Crystal record: Li2FeNiO4 (I-4m2)

The starting structure is that of LiFeO2 (I4_1/amd), with 1/2 of the Fe replaced by Ni in one ordered arrangement.

LDA: plane-wave DFT, gave the structure
PET-OMat-S: machine-learned potential, relaxed for itself

Computing times, on virtual CPUs of a shared Intel Xeon (Granite Rapids) server
Method | k-points | One run
LDA | 13×13×13 | 92 s on 16 CPUs
PET-OMat-S | n/a | under 1 s on 1 CPU
One run is the wall time to compute the 8-atom cell from scratch, at fixed geometry with those k-points, plus any analysis of its bands, orbitals and charges, which differs between methods.

The density of states is a broadened average over interpolated bands, and can be 20% or more from the value at the Fermi level itself. LDA often misses the gap of magnetic compounds like this one. Bulk Li2FeNiO4 was computed with parallel spins. At its relaxed geometry under LDA, the lower of two antiparallel starts ends within 15 meV per magnetic atom, so the true order is left open.

The crystal is tetragonal (I-4m2). Its primitive cell in POSCAR format:
Li2FeNiO4
1.0
-1.9615 1.9615 4.0117
1.9615 -1.9615 4.0117
1.9615 1.9615 -4.0117
Li O Fe Ni
2 4 1 1
Direct
0.5 0.5 0
0.25 0.75 0.5
0.765 0.765 0
0.5195 0.0195 0.5
0.9805 0.4805 0.5
0.235 0.235 0
0.75 0.25 0.5
0 0 0

Property | LDA | PET-OMat-S
Formation energy (eV/atom) | −1.707 | n/a
Spin moment per atom (μB) | 0.35 | n/a
Volume per atom (Å³) | 7.72 | 8.92
Bulk modulus (GPa) | n/a | 117
Density of states at E_F (states/eV per atom) | 0.69 | n/a

It has no band gap in LDA.

At 0 K, PET-OMat-S finds it unstable, with imaginary vibration in a supercell of 64 atoms (down to 52i cm⁻¹).